Relaxed structures: TaNbZr2Si4

In TaNbZr2Si4 at 2.5 GPa, every Nb atom was replaced by V, Mo or W. Each began in the structure of TaNbZr2Si4, and the atoms and the lattice relaxed at 2.5 GPa within its symmetry.

TaVZr2Si4 (Pmmm), at 2.5 GPa, relaxed in PBEsol (VASP):
{"group": "Pmmm", "cell": {"a": 3.632, "b": 4.504, "c": 7.553}, "sites": [["Si", "2q", 0, 0, 0.2293], ["Si", "2t", 0.5, 0.5, 0.2381], ["Ta", "1e", 0, 0.5, 0], ["V", "1b", 0.5, 0, 0], ["Zr", "1d", 0.5, 0, 0.5], ["Zr", "1g", 0, 0.5, 0.5]]}

TaMoZr2Si4 (Pmmm), at 2.5 GPa, relaxed in PBEsol (VASP):
{"group": "Pmmm", "cell": {"a": 3.641, "b": 4.593, "c": 7.558}, "sites": [["Mo", "1b", 0.5, 0, 0], ["Si", "2q", 0, 0, 0.2367], ["Si", "2t", 0.5, 0.5, 0.2397], ["Ta", "1e", 0, 0.5, 0], ["Zr", "1d", 0.5, 0, 0.5], ["Zr", "1g", 0, 0.5, 0.5]]}

TaWZr2Si4 (Pmmm), at 2.5 GPa, relaxed in PBEsol (VASP):
{"group": "Pmmm", "cell": {"a": 3.63, "b": 4.608, "c": 7.57}, "sites": [["Si", "2q", 0, 0, 0.2374], ["Si", "2t", 0.5, 0.5, 0.2404], ["Ta", "1e", 0, 0.5, 0], ["W", "1b", 0.5, 0, 0], ["Zr", "1d", 0.5, 0, 0.5], ["Zr", "1g", 0, 0.5, 0.5]]}
